Relaxed structures: Ru5Pt

In Ru5Pt, every Pt atom was replaced by Ni or Rh. Each began in the structure of Ru5Pt, and the atoms and the lattice relaxed within its symmetry.

Ru5Ni (P-6m2), held on the lattice of Ru5Pt, relaxed in PBEsol (Quantum ESPRESSO):
{"group": "P-6m2", "cell": {"a": 2.701, "c": 12.912}, "sites": [["Ni", "1a", 0, 0, 0], ["Ru", "1d", "1/3", "2/3", 0.5], ["Ru", "2g", 0, 0, 0.3295], ["Ru", "2h", "1/3", "2/3", 0.1653]]}
